Trigonal Ta3Nb2VN6 from first principles

Ta3Nb2VN6 was modelled from TaVN2 (P-6; itself made from TaN by substitution) by replacing 66.7% of the V by Nb in an ordered pattern.

Structure relaxed by PBE in the program GPAW. Relaxed separately: the machine-learned potential MACE-MPA-0 and RPBE (VASP).

Computing times, on virtual CPUs of a shared server
Method | k-points | One run
PBE (GPAW) | 7×7×6 | 4.8 min on 8 CPUs
RPBE (VASP) | 7×7×6 | not given
revTPSS (VASP) | 7×7×6 | not given
MACE-MPA-0 | n/a | under 1 s on 1 CPU
One run is the wall time to compute the 12-atom cell from scratch, at fixed geometry with those k-points, plus any analysis of its bands, orbitals and charges, which differs between methods.

The density of states is a broadened average over interpolated bands, and can be 20% or more from the value at the Fermi level itself.

data_Ta3Nb2VN6
_symmetry_space_group_name_H-M 'P3'
_symmetry_Int_Tables_number 143
_cell_length_a 5.185
_cell_length_b 5.185
_cell_length_c 5.797
_cell_angle_alpha 90
_cell_angle_beta 90
_cell_angle_gamma 120
loop_
_atom_site_label
_atom_site_fract_x
_atom_site_fract_y
_atom_site_fract_z
N1 0.001 0.3922 0.751
N2 0.0011 0.3792 0.2491
Nb1 0 0 0.7524
V1 0 0 0.2465
Nb2 0.6667 0.3333 0.4989
Ta1 0.3333 0.6667 0.0016
Ta2 0.6667 0.3333 0.0018
Ta3 0.3333 0.6667 0.4986

At 0 K, MACE-MPA-0 finds it unstable, with imaginary vibration at the zone centre (down to 97i cm⁻¹).

Property | PBE | MACE-MPA-0 | RPBE
Formation energy (eV/atom) | −1.136 | −0.980 | −0.956
Volume per atom (Å³) | 11.24 | 11.08 | 11.51
Density of states within 0.4 eV of E_F (states/eV per atom) | 0.18 | n/a | 0.18

It has no band gap in PBE, and the states at the Fermi level are mainly V d, Ta d and Nb d. Local-orbital LDA in the program SIESTA disagrees on the formation energy, giving −1.794 eV/atom.